Relaxed structures: Ge

Biaxial strain was applied to pure Ge in the (11-20) plane. Positive strain is tensile. The atoms and the rest of the lattice relaxed, so that the only stress is the imposed one.

Ge (P63/mmc), relaxed in rSCAN (GPAW):
{"group": "P6_3/mmc", "cell": {"a": 4.002, "c": 6.6}, "sites": [["Ge", "4f", "1/3", "2/3", 0.0629]]}

Ge (P63/mmc), relaxed in MS-PBEl (VASP):
{"group": "P6_3/mmc", "cell": {"a": 4.019, "c": 6.627}, "sites": [["Ge", "4f", "1/3", "2/3", 0.0631]]}

Ge (P63/mmc), +1.5% biaxial strain in the (11-20) plane, relaxed in r2SCAN (VASP):
{"group": "Cmcm", "cell": {"a": 3.974, "b": 7.025, "c": 6.704}, "sites": [["Ge", "8f", 0, 0.3343, 0.0636]]}

Ge (P63/mmc), +1.5% biaxial strain in the (11-20) plane, relaxed in PBEsol (VASP):
{"group": "Cmcm", "cell": {"a": 3.973, "b": 7.027, "c": 6.688}, "sites": [["Ge", "8f", 0, 0.3343, 0.0634]]}

Ge (P63/mmc), +1.5% biaxial strain in the (11-20) plane, relaxed in LDA (GPAW):
{"group": "Cmcm", "cell": {"a": 3.944, "b": 6.978, "c": 6.634}, "sites": [["Ge", "8f", 0, 0.3343, 0.0634]]}

Ge (P63/mmc), +1.5% biaxial strain in the (11-20) plane, relaxed in rSCAN (GPAW):
{"group": "Cmcm", "cell": {"a": 3.982, "b": 7.035, "c": 6.699}, "sites": [["Ge", "8f", 0, 0.3341, 0.0634]]}

Ge (P63/mmc), +1.5% biaxial strain in the (11-20) plane, relaxed in HSE06 (VASP):
{"group": "Cmcm", "cell": {"a": 3.978, "b": 7.035, "c": 6.705}, "sites": [["Ge", "8f", 0, 0.3339, 0.0632]]}

Ge (P63/mmc), +3% biaxial strain in the (11-20) plane, relaxed in r2SCAN (VASP):
{"group": "Cmcm", "cell": {"a": 3.957, "b": 7.129, "c": 6.803}, "sites": [["Ge", "8f", 0, 0.335, 0.0639]]}

Ge (P63/mmc), +3% biaxial strain in the (11-20) plane, relaxed in PBEsol (VASP):
{"group": "Cmcm", "cell": {"a": 3.95, "b": 7.131, "c": 6.787}, "sites": [["Ge", "8f", 0, 0.3353, 0.0639]]}

Ge (P63/mmc), +3% biaxial strain in the (11-20) plane, relaxed in LDA (GPAW):
{"group": "Cmcm", "cell": {"a": 3.919, "b": 7.081, "c": 6.732}, "sites": [["Ge", "8f", 0, 0.3354, 0.0639]]}

Ge (P63/mmc), +3% biaxial strain in the (11-20) plane, relaxed in rSCAN (GPAW):
{"group": "Cmcm", "cell": {"a": 3.961, "b": 7.139, "c": 6.798}, "sites": [["Ge", "8f", 0, 0.335, 0.0638]]}

Ge (P63/mmc), +3% biaxial strain in the (11-20) plane, relaxed in MS-PBEl (VASP):
{"group": "Cmcm", "cell": {"a": 3.986, "b": 7.169, "c": 6.83}, "sites": [["Ge", "8f", 0, 0.3341, 0.0638]]}

Ge (P63/mmc), +3% biaxial strain in the (11-20) plane, relaxed in HSE06 (VASP):
{"group": "Cmcm", "cell": {"a": 3.964, "b": 7.139, "c": 6.804}, "sites": [["Ge", "8f", 0, 0.335, 0.0637]]}

Ge (P63/mmc), +4.5% biaxial strain in the (11-20) plane, relaxed in r2SCAN (VASP):
{"group": "Cmcm", "cell": {"a": 3.944, "b": 7.233, "c": 6.902}, "sites": [["Ge", "8f", 0, 0.3356, 0.0641]]}

Ge (P63/mmc), +4.5% biaxial strain in the (11-20) plane, relaxed in PBEsol (VASP):
{"group": "Cmcm", "cell": {"a": 3.931, "b": 7.234, "c": 6.886}, "sites": [["Ge", "8f", 0, 0.3361, 0.0641]]}

Ge (P63/mmc), +4.5% biaxial strain in the (11-20) plane, relaxed in LDA (GPAW):
{"group": "Cmcm", "cell": {"a": 3.894, "b": 7.184, "c": 6.83}, "sites": [["Ge", "8f", 0, 0.3364, 0.0644]]}

Ge (P63/mmc), +4.5% biaxial strain in the (11-20) plane, relaxed in rSCAN (GPAW):
{"group": "Cmcm", "cell": {"a": 3.948, "b": 7.243, "c": 6.897}, "sites": [["Ge", "8f", 0, 0.3356, 0.064]]}

Ge (P63/mmc), +4.5% biaxial strain in the (11-20) plane, relaxed in MS-PBEl (VASP):
{"group": "Cmcm", "cell": {"a": 3.955, "b": 7.273, "c": 6.93}, "sites": [["Ge", "8f", 0, 0.3359, 0.0643]]}

Ge (P63/mmc), +4.5% biaxial strain in the (11-20) plane, relaxed in HSE06 (VASP):
{"group": "Cmcm", "cell": {"a": 3.95, "b": 7.243, "c": 6.903}, "sites": [["Ge", "8f", 0, 0.3356, 0.0639]]}

Ge (P63/mmc), +4.5% biaxial strain in the (11-20) plane, other dimensions held, relaxed in r2SCAN (VASP):
{"group": "Cmcm", "cell": {"a": 3.996, "b": 7.233, "c": 6.902}, "sites": [["Ge", "8f", 0, 0.3351, 0.0638]]}

Ge (P63/mmc), +4.5% biaxial strain in the (11-20) plane, other dimensions held, relaxed in PBEsol (VASP):
{"group": "Cmcm", "cell": {"a": 3.997, "b": 7.234, "c": 6.886}, "sites": [["Ge", "8f", 0, 0.3354, 0.0637]]}

Ge (P63/mmc), +4.5% biaxial strain in the (11-20) plane, other dimensions held, relaxed in LDA (GPAW):
{"group": "Cmcm", "cell": {"a": 3.969, "b": 7.184, "c": 6.83}, "sites": [["Ge", "8f", 0, 0.3354, 0.0636]]}

Ge (P63/mmc), +4.5% biaxial strain in the (11-20) plane, other dimensions held, relaxed in rSCAN (GPAW):
{"group": "Cmcm", "cell": {"a": 4.002, "b": 7.243, "c": 6.897}, "sites": [["Ge", "8f", 0, 0.335, 0.0636]]}

Ge (P63/mmc), +4.5% biaxial strain in the (11-20) plane, other dimensions held, relaxed in MS-PBEl (VASP):
{"group": "Cmcm", "cell": {"a": 4.018, "b": 7.273, "c": 6.93}, "sites": [["Ge", "8f", 0, 0.3349, 0.0642]]}

Ge (P63/mmc), +4.5% biaxial strain in the (11-20) plane, other dimensions held, relaxed in HSE06 (VASP):
{"group": "Cmcm", "cell": {"a": 4.002, "b": 7.243, "c": 6.903}, "sites": [["Ge", "8f", 0, 0.3351, 0.0636]]}
